Relaxed structures: Sr2LaTaO6

Biaxial strain was applied to Sr2LaTaO6 in the (001) plane. Positive strain is tensile. Indices refer to the conventional cell of the ordered crystal (C2/m). The atoms and the rest of the lattice relaxed, so that the only stress is the imposed one.

Sr2LaTaO6 (C2/m), -1% biaxial strain in the (001) plane, relaxed in HSE06 (VASP):
{"group": "C2/m", "cell": {"a": 10.097, "b": 5.917, "c": 6.017, "beta": 123.48}, "sites": [["La", "2a", 0, 0, 0], ["O", "4i", 0.2215, 0.5, 0.8275], ["O", "8j", 0.0626, 0.2647, 0.3385], ["Sr", "4i", 0.2434, 0, 0.7222], ["Ta", "2d", 0, 0.5, 0.5]]}

Sr2LaTaO6 (C2/m), -1% biaxial strain in the (001) plane, relaxed in PBEsol (VASP):
{"group": "C2/m", "cell": {"a": 10.043, "b": 5.885, "c": 6.005, "beta": 123.39}, "sites": [["La", "2a", 0, 0, 0], ["O", "4i", 0.2221, 0.5, 0.8305], ["O", "8j", 0.0646, 0.2633, 0.3398], ["Sr", "4i", 0.2433, 0, 0.7219], ["Ta", "2d", 0, 0.5, 0.5]]}

Sr2LaTaO6 (C2/m), -1% biaxial strain in the (001) plane, relaxed in r2SCAN (VASP):
{"group": "C2/m", "cell": {"a": 10.11, "b": 5.916, "c": 6.038, "beta": 123.47}, "sites": [["La", "2a", 0, 0, 0], ["O", "4i", 0.2217, 0.5, 0.828], ["O", "8j", 0.0631, 0.2642, 0.3391], ["Sr", "4i", 0.2432, 0, 0.723], ["Ta", "2d", 0, 0.5, 0.5]]}

Sr2LaTaO6 (C2/m), -2% biaxial strain in the (001) plane, relaxed in HSE06 (VASP):
{"group": "C2/m", "cell": {"a": 9.996, "b": 5.857, "c": 6.034, "beta": 122.85}, "sites": [["La", "2a", 0, 0, 0], ["O", "4i", 0.2206, 0.5, 0.8262], ["O", "8j", 0.0637, 0.2629, 0.3397], ["Sr", "4i", 0.2411, 0, 0.7204], ["Ta", "2d", 0, 0.5, 0.5]]}

Sr2LaTaO6 (C2/m), -2% biaxial strain in the (001) plane, relaxed in PBEsol (VASP):
{"group": "C2/m", "cell": {"a": 9.942, "b": 5.825, "c": 6.023, "beta": 122.76}, "sites": [["La", "2a", 0, 0, 0], ["O", "4i", 0.2211, 0.5, 0.8291], ["O", "8j", 0.0657, 0.2615, 0.341], ["Sr", "4i", 0.241, 0, 0.7204], ["Ta", "2d", 0, 0.5, 0.5]]}

Sr2LaTaO6 (C2/m), -2% biaxial strain in the (001) plane, relaxed in r2SCAN (VASP):
{"group": "C2/m", "cell": {"a": 10.008, "b": 5.856, "c": 6.055, "beta": 122.84}, "sites": [["La", "2a", 0, 0, 0], ["O", "4i", 0.2207, 0.5, 0.8267], ["O", "8j", 0.0642, 0.2623, 0.3403], ["Sr", "4i", 0.241, 0, 0.7214], ["Ta", "2d", 0, 0.5, 0.5]]}

Sr2LaTaO6 (C2/m), -3% biaxial strain in the (001) plane, relaxed in HSE06 (VASP):
{"group": "C2/m", "cell": {"a": 9.894, "b": 5.797, "c": 6.053, "beta": 122.24}, "sites": [["La", "2a", 0, 0, 0], ["O", "4i", 0.2197, 0.5, 0.8249], ["O", "8j", 0.0648, 0.2611, 0.3408], ["Sr", "4i", 0.239, 0, 0.7188], ["Ta", "2d", 0, 0.5, 0.5]]}

Sr2LaTaO6 (C2/m), -3% biaxial strain in the (001) plane, relaxed in PBEsol (VASP):
{"group": "C2/m", "cell": {"a": 9.84, "b": 5.766, "c": 6.042, "beta": 122.13}, "sites": [["La", "2a", 0, 0, 0], ["O", "4i", 0.22, 0.5, 0.8277], ["O", "8j", 0.0668, 0.2596, 0.3421], ["Sr", "4i", 0.2389, 0, 0.7191], ["Ta", "2d", 0, 0.5, 0.5]]}

Sr2LaTaO6 (C2/m), -3% biaxial strain in the (001) plane, relaxed in r2SCAN (VASP):
{"group": "C2/m", "cell": {"a": 9.906, "b": 5.796, "c": 6.073, "beta": 122.21}, "sites": [["La", "2a", 0, 0, 0], ["O", "4i", 0.2197, 0.5, 0.8255], ["O", "8j", 0.0654, 0.2605, 0.3415], ["Sr", "4i", 0.2389, 0, 0.7201], ["Ta", "2d", 0, 0.5, 0.5]]}

Sr2LaTaO6 (C2/m), -3% biaxial strain in the (001) plane, other dimensions held, relaxed in HSE06 (VASP):
{"group": "C2/m", "cell": {"a": 9.894, "b": 5.797, "c": 5.945, "beta": 123.29}, "sites": [["La", "2a", 0, 0, 0], ["O", "4i", 0.2217, 0.5, 0.8318], ["O", "8j", 0.0653, 0.2626, 0.3407], ["Sr", "4i", 0.2428, 0, 0.7241], ["Ta", "2d", 0, 0.5, 0.5]]}

Sr2LaTaO6 (C2/m), -3% biaxial strain in the (001) plane, other dimensions held, relaxed in PBEsol (VASP):
{"group": "C2/m", "cell": {"a": 9.84, "b": 5.766, "c": 5.933, "beta": 123.22}, "sites": [["La", "2a", 0, 0, 0], ["O", "4i", 0.2222, 0.5, 0.8346], ["O", "8j", 0.0673, 0.2612, 0.342], ["Sr", "4i", 0.2428, 0, 0.7242], ["Ta", "2d", 0, 0.5, 0.5]]}

Sr2LaTaO6 (C2/m), -3% biaxial strain in the (001) plane, other dimensions held, relaxed in r2SCAN (VASP):
{"group": "C2/m", "cell": {"a": 9.906, "b": 5.796, "c": 5.967, "beta": 123.29}, "sites": [["La", "2a", 0, 0, 0], ["O", "4i", 0.2219, 0.5, 0.8321], ["O", "8j", 0.0657, 0.2621, 0.3412], ["Sr", "4i", 0.2428, 0, 0.7251], ["Ta", "2d", 0, 0.5, 0.5]]}
